Relaxed structures: B2PSb

In B2PSb, one P atom in 18 (site 2 of 2) was replaced by Si, Ge or As. All runs used one cell of 72 atoms, in which the atoms and the lattice relaxed.

Si substituting for P (site 2 of 2) in B2PSb (R3m), 1 in 18, relaxed in r2SCAN:
72
Lattice="5.2058 9.0167 0 -5.2058 9.0167 0 0 -2.0036 11.3854" pbc="T T T"
B 0 0.034 0.27
B -1.746 3 0.284
B 1.746 3 0.284
B -3.441 5.994 0.271
B 0 6.024 0.282
B 3.441 5.994 0.271
B -1.74 9.013 0.275
B 1.74 9.013 0.275
B 0 12.028 0.281
P 0 4.009 0.873
P -1.734 6.998 0.866
P 1.734 6.998 0.866
P -3.483 10.026 0.865
P 0 10.018 0.873
P 3.483 10.026 0.865
P -1.749 13.031 0.868
P 1.749 13.031 0.868
Si 0 16.03 0.863
B 0 4.009 2.838
B -1.74 7.013 2.836
B 1.74 7.013 2.836
B -3.472 10.014 2.834
B 0 10.018 2.839
B 3.472 10.014 2.834
B -1.733 13.029 2.838
B 1.733 13.029 2.838
B 0 16.029 2.876
P 0 2.002 3.456
P -1.737 5.011 3.465
P 1.737 5.011 3.465
P -3.481 8.008 3.474
P 0 8.013 3.464
P 3.481 8.008 3.474
P -1.736 11.021 3.464
P 1.736 11.021 3.464
P 0 14.038 3.476
B 0 2.003 5.385
B -1.737 5.011 5.399
B 1.737 5.011 5.399
B -3.462 8.018 5.406
B 0 8.016 5.4
B 3.462 8.018 5.406
B -1.733 11.02 5.399
B 1.733 11.02 5.399
B 0 14.016 5.408
Sb 0 0.002 6.263
Sb -1.732 3.003 6.262
Sb 1.732 3.003 6.262
Sb -3.473 6.011 6.276
Sb 0 6.011 6.27
Sb 3.473 6.011 6.276
Sb -1.733 9.019 6.278
Sb 1.733 9.019 6.278
Sb 0 12.02 6.283
B 0 0.003 8.495
B -1.734 3.004 8.494
B 1.734 3.004 8.494
B -3.475 6.008 8.515
B 0 6.011 8.509
B 3.475 6.008 8.515
B -1.733 9.019 8.516
B 1.733 9.019 8.516
B 0 12.024 8.521
Sb 0 4.005 9.363
Sb -1.737 7.011 9.366
Sb 1.737 7.011 9.366
Sb -3.473 10.02 9.366
Sb 0 10.022 9.376
Sb 3.473 10.02 9.366
Sb -1.746 13.018 9.376
Sb 1.746 13.018 9.376
Sb 0 16.041 9.375

Si substituting for P (site 2 of 2) in B2PSb (R3m), 1 in 18, relaxed in PBEsol:
72
Lattice="5.1785 8.9693 0.0001 -5.1785 8.9693 0.0001 0 -1.9931 11.3393" pbc="T T T"
B 0 0.041 0.272
B -1.736 2.985 0.288
B 1.736 2.985 0.288
B -3.416 5.959 0.274
B 0 5.991 0.286
B 3.416 5.959 0.274
B -1.731 8.966 0.28
B 1.731 8.966 0.28
B 0 11.965 0.287
P 0 3.988 0.868
P -1.725 6.961 0.861
P 1.725 6.961 0.861
P -3.464 9.974 0.86
P 0 9.965 0.868
P 3.464 9.974 0.86
P -1.74 12.963 0.864
P 1.74 12.963 0.864
Si 0 15.946 0.857
B 0 3.988 2.828
B -1.731 6.976 2.826
B 1.731 6.976 2.826
B -3.454 9.961 2.824
B 0 9.965 2.829
B 3.454 9.961 2.824
B -1.724 12.96 2.828
B 1.724 12.96 2.828
B 0 15.945 2.871
P 0 1.992 3.433
P -1.728 4.985 3.443
P 1.728 4.985 3.443
P 0 7.971 3.443
P -1.727 10.963 3.442
P 1.727 10.963 3.442
P -3.463 7.966 3.452
P 3.463 7.966 3.452
P 0 13.965 3.455
B 0 1.992 5.356
B -1.728 4.985 5.371
B 1.728 4.985 5.371
B -3.443 7.976 5.379
B 0 7.974 5.372
B 3.443 7.976 5.379
B -1.723 10.962 5.371
B 1.723 10.962 5.371
B 0 13.942 5.381
Sb 0 0.002 6.238
Sb -1.723 2.987 6.237
Sb 1.723 2.987 6.237
Sb 0 5.98 6.246
Sb -3.455 5.98 6.252
Sb 3.455 5.98 6.252
Sb -1.723 8.971 6.255
Sb 1.723 8.971 6.255
Sb 0 11.956 6.26
B 0 0.004 8.458
B -1.724 2.988 8.457
B 1.724 2.988 8.457
B -3.457 5.977 8.48
B 0 5.98 8.473
B 3.457 5.977 8.48
B -1.723 8.971 8.481
B 1.723 8.971 8.481
B 0 11.961 8.486
Sb 0 3.984 9.334
Sb -1.728 6.974 9.337
Sb 1.728 6.974 9.337
Sb -3.455 9.968 9.336
Sb 0 9.969 9.348
Sb 3.455 9.968 9.336
Sb -1.737 12.95 9.346
Sb 1.737 12.95 9.346
Sb 0 15.958 9.344

Ge substituting for P (site 2 of 2) in B2PSb (R3m), 1 in 18, relaxed in r2SCAN:
72
Lattice="5.2091 9.0224 0 -5.2091 9.0224 0 0 -2.0049 11.3918" pbc="T T T"
B 0 0.075 0.255
B -1.748 3.002 0.285
B 1.748 3.002 0.285
B -3.407 5.977 0.257
B 0 6.028 0.283
B 3.407 5.977 0.257
B -1.741 9.019 0.274
B 1.741 9.019 0.274
B 0 12.037 0.281
P 0 4.012 0.874
P -1.73 6.998 0.866
P 1.73 6.998 0.866
P -3.485 10.039 0.864
P 0 10.024 0.874
P 3.485 10.039 0.864
P -1.756 13.037 0.869
P 1.756 13.037 0.869
Ge 0 16.04 0.853
B 0 4.012 2.84
B -1.741 7.015 2.837
B 1.741 7.015 2.837
B -3.476 10.021 2.835
B 0 10.024 2.84
B 3.476 10.021 2.835
B -1.735 13.039 2.84
B 1.735 13.039 2.84
B 0 16.039 2.913
P 0 2.004 3.456
P -1.737 5.014 3.468
P 1.737 5.014 3.468
P -3.483 8.012 3.483
P 0 8.018 3.467
P 3.483 8.012 3.483
P -1.737 11.028 3.466
P 1.737 11.028 3.466
P 0 14.048 3.486
B 0 2.004 5.383
B -1.738 5.014 5.403
B 1.738 5.014 5.403
B -3.461 8.024 5.415
B 0 8.021 5.403
B 3.461 8.024 5.415
B -1.733 11.027 5.402
B 1.733 11.027 5.402
B 0 14.022 5.418
Sb 0 0.005 6.264
Sb -1.732 3.004 6.261
Sb 1.732 3.004 6.261
Sb -3.475 6.015 6.282
Sb 0 6.015 6.273
Sb 3.475 6.015 6.282
Sb -1.732 9.025 6.284
Sb 1.732 9.025 6.284
Sb 0 12.026 6.29
B 0 0.007 8.494
B -1.732 3.004 8.492
B 1.732 3.004 8.492
B -3.477 6.012 8.523
B 0 6.015 8.514
B 3.477 6.012 8.523
B -1.733 9.025 8.523
B 1.733 9.025 8.523
B 0 12.031 8.53
Sb 0 4.007 9.366
Sb -1.738 7.016 9.372
Sb 1.738 7.016 9.372
Sb -3.476 10.027 9.37
Sb 0 10.028 9.384
Sb 3.476 10.027 9.37
Sb -1.753 13.023 9.376
Sb 1.753 13.023 9.376
Sb 0 16.058 9.374

Ge substituting for P (site 2 of 2) in B2PSb (R3m), 1 in 18, relaxed in PBEsol:
72
Lattice="5.1818 8.9752 0.0001 -5.1818 8.9752 0.0001 0 -1.9944 11.3457" pbc="T T T"
B 0 0.081 0.257
B -1.737 2.987 0.289
B 1.737 2.987 0.289
B -3.383 5.943 0.259
B 3.383 5.943 0.259
B 0 5.995 0.286
B -1.732 8.971 0.279
B 1.732 8.971 0.279
B 0 11.974 0.288
Ge 0 15.956 0.847
P 0 3.991 0.869
P -1.72 6.962 0.861
P 1.72 6.962 0.861
P -3.466 9.987 0.859
P 0 9.972 0.869
P 3.466 9.987 0.859
P -1.747 12.968 0.864
P 1.747 12.968 0.864
B 0 3.991 2.829
B -1.732 6.979 2.828
B 1.732 6.979 2.828
B -3.457 9.968 2.825
B 0 9.971 2.83
B 3.457 9.968 2.825
B -1.726 12.97 2.83
B 1.726 12.97 2.83
B 0 15.955 2.907
P 0 1.993 3.432
P -1.728 4.988 3.446
P 1.728 4.988 3.446
P 0 7.976 3.446
P -1.728 10.97 3.444
P 1.728 10.97 3.444
P -3.464 7.971 3.462
P 3.464 7.971 3.462
P 0 13.974 3.465
B 0 1.994 5.353
B -1.729 4.988 5.375
B 1.729 4.988 5.375
B -3.442 7.983 5.388
B 0 7.98 5.376
B 3.442 7.983 5.388
B -1.724 10.969 5.375
B 1.724 10.969 5.375
B 0 13.948 5.391
Sb 0 0.005 6.238
Sb -1.722 2.988 6.235
Sb 1.722 2.988 6.235
Sb 0 5.984 6.249
Sb -3.457 5.983 6.258
Sb 3.457 5.983 6.258
Sb -1.723 8.978 6.262
Sb 1.723 8.978 6.262
Sb 0 11.963 6.268
B 0 0.008 8.457
B -1.722 2.988 8.455
B 1.722 2.988 8.455
B -3.459 5.98 8.487
B 0 5.984 8.478
B 3.459 5.98 8.487
B -1.724 8.978 8.488
B 1.724 8.978 8.488
B 0 11.968 8.495
Sb 0 3.986 9.337
Sb -1.729 6.979 9.342
Sb 1.729 6.979 9.342
Sb -3.458 9.975 9.341
Sb 3.458 9.975 9.341
Sb -1.744 12.955 9.345
Sb 1.744 12.955 9.345
Sb 0 15.975 9.343
Sb 0 9.975 9.356

As substituting for P (site 2 of 2) in B2PSb (R3m), 1 in 18, relaxed in r2SCAN:
72
Lattice="5.2193 9.0406 -0.0001 -5.2193 9.0406 -0.0001 0 -2.0091 11.3637" pbc="T T T"
B 0 0.079 0.244
B -3.415 5.985 0.243
B 3.415 5.985 0.243
B -1.742 3.017 0.271
B 1.742 3.017 0.271
B 0 6.034 0.27
B -1.742 9.039 0.268
B 1.742 9.039 0.268
B 0 12.048 0.271
P 0 4.022 0.873
P -1.732 7.023 0.871
P 1.732 7.023 0.871
P 0 10.039 0.873
P -3.48 10.063 0.87
P 3.48 10.063 0.87
P -1.749 13.05 0.872
P 1.749 13.05 0.872
As 0 16.074 0.857
B 0 4.023 2.835
B -1.741 7.027 2.838
B 1.741 7.027 2.838
B -3.481 10.048 2.837
B 0 10.039 2.836
B 3.481 10.048 2.837
B -1.74 13.06 2.838
B 1.74 13.06 2.838
B 0 16.074 2.904
P 0 2.013 3.461
P -1.742 5.022 3.467
P 1.742 5.022 3.467
P -3.479 8.036 3.479
P 0 8.032 3.467
P 3.479 8.036 3.479
P -1.734 11.05 3.465
P 1.734 11.05 3.465
P 0 14.066 3.478
B 0 2.009 5.39
B -1.741 5.024 5.4
B 1.741 5.024 5.4
B -3.475 8.037 5.41
B 0 8.035 5.402
B 3.475 8.037 5.41
B -1.738 11.05 5.399
B 1.738 11.05 5.399
B 0 14.059 5.409
Sb 0 0.003 6.248
Sb -1.738 3.012 6.244
Sb 1.738 3.012 6.244
Sb -3.481 6.026 6.257
Sb 0 6.025 6.253
Sb 3.481 6.026 6.257
Sb -1.738 9.042 6.257
Sb 1.738 9.042 6.257
Sb 0 12.054 6.258
B 0 0.009 8.489
B -1.733 3.009 8.486
B 1.733 3.009 8.486
B -3.479 6.027 8.506
B 0 6.03 8.501
B 3.479 6.027 8.506
B -1.737 9.041 8.503
B 1.737 9.041 8.503
B 0 12.05 8.507
Sb 0 4.018 9.332
Sb -1.739 7.033 9.34
Sb 1.739 7.033 9.34
Sb -3.479 10.045 9.335
Sb 0 10.044 9.345
Sb 3.479 10.045 9.335
Sb -1.752 13.05 9.324
Sb 1.752 13.05 9.324
Sb 0 16.087 9.325
